Relaxed structures: TiNbAlC

The amount of N in TiNbAlC was varied, by putting it in place of one C atom (next to 6 Nb) in cells of 32 and 16 atoms. In each cell the atoms and the lattice relaxed.

TiNbAlC (P-3m1), relaxed in PBE (CP2K):
{"group": "P-3m1", "cell": {"a": 3.098, "c": 13.895}, "sites": [["Al", "2d", "1/3", "2/3", 0.2455], ["C", "1a", 0, 0, 0], ["C", "1b", 0, 0, 0.5], ["Nb", "2d", "1/3", "2/3", 0.5903], ["Ti", "2d", "1/3", "2/3", 0.9179]]}

N substituting for C (next to 6 Nb) in TiNbAlC (P-3m1), 12.5% N, relaxed in r2SCAN (VASP):
{"group": "P-3m1", "cell": {"a": 6.145, "c": 13.855}, "sites": [["Al", "2d", "1/3", "2/3", 0.7534], ["Al", "6i", 0.1665, 0.3329, 0.2461], ["C", "1a", 0, 0, 0], ["C", "3e", 0, 0.5, 0], ["C", "3f", 0, 0.5, 0.5], ["N", "1b", 0, 0, 0.5], ["Nb", "2d", "1/3", "2/3", 0.4091], ["Nb", "6i", 0.1666, 0.3332, 0.5906], ["Ti", "2d", "1/3", "2/3", 0.0828], ["Ti", "6i", 0.1667, 0.3334, 0.9174]]}

N substituting for C (next to 6 Nb) in TiNbAlC (P-3m1), 12.5% N, relaxed in PBEsol (VASP):
{"group": "P-3m1", "cell": {"a": 6.114, "c": 13.764}, "sites": [["Al", "2d", "1/3", "2/3", 0.7536], ["Al", "6i", 0.1665, 0.3329, 0.2458], ["C", "1a", 0, 0, 0], ["C", "3e", 0, 0.5, 0], ["C", "3f", 0, 0.5, 0.5], ["N", "1b", 0, 0, 0.5], ["Nb", "2d", "1/3", "2/3", 0.4095], ["Nb", "6i", 0.1664, 0.3328, 0.59], ["Ti", "2d", "1/3", "2/3", 0.0824], ["Ti", "6i", 0.1667, 0.3334, 0.9177]]}

N substituting for C (next to 6 Nb) in TiNbAlC (P-3m1), 25% N, relaxed in r2SCAN (VASP):
16
Lattice="1.5276 -2.6458 0 1.5276 2.6458 0 0 0 27.8363" pbc="T T T"
C 0 0 -0.002
Ti 1.528 -0.882 1.152
Al 1.528 0.882 3.42
Nb 1.528 -0.882 5.654
N 0 0 6.959
Nb 1.528 0.882 8.264
Al 1.528 -0.882 10.498
Ti 1.528 0.882 12.766
C 0 0 13.92
Ti 1.528 -0.882 15.067
Al 1.528 0.882 17.344
Nb 1.528 -0.882 19.611
C 0 0 20.877
Nb 1.528 0.882 22.144
Al 1.528 -0.882 24.411
Ti 1.528 0.882 26.687

N substituting for C (next to 6 Nb) in TiNbAlC (P-3m1), 25% N, relaxed in PBEsol (VASP):
16
Lattice="1.523 -2.6379 0 1.523 2.6379 0 0 0 27.5764" pbc="T T T"
C 0 0 0.011
Ti 1.523 -0.879 1.151
Al 1.523 0.879 3.401
Nb 1.523 -0.879 5.637
N 0 0 6.894
Nb 1.523 0.879 8.152
Al 1.523 -0.879 10.387
Ti 1.523 0.879 12.637
C 0 0 13.777
Ti 1.523 -0.879 14.911
Al 1.523 0.879 17.172
Nb 1.523 -0.879 19.432
C 0 0 20.682
Nb 1.523 0.879 21.933
Al 1.523 -0.879 24.193
Ti 1.523 0.879 26.454

N substituting for C (next to 6 Nb) in TiNbAlC (P-3m1), 25% N, relaxed in PBE (CP2K):
16
Lattice="1.539 -2.6657 0 1.539 2.6657 0 0 0 27.8548" pbc="T T T"
C 0 0 0.006
Ti 1.539 -0.889 1.156
Al 1.539 0.889 3.425
Nb 1.539 -0.889 5.676
N 0 0 6.964
Nb 1.539 0.889 8.251
Al 1.539 -0.889 10.503
Ti 1.539 0.889 12.772
C 0 0 13.922
Ti 1.539 -0.889 15.065
Al 1.539 0.889 17.344
Nb 1.539 -0.889 19.625
C 0 0 20.891
Nb 1.539 0.889 22.157
Al 1.539 -0.889 24.438
Ti 1.539 0.889 26.717
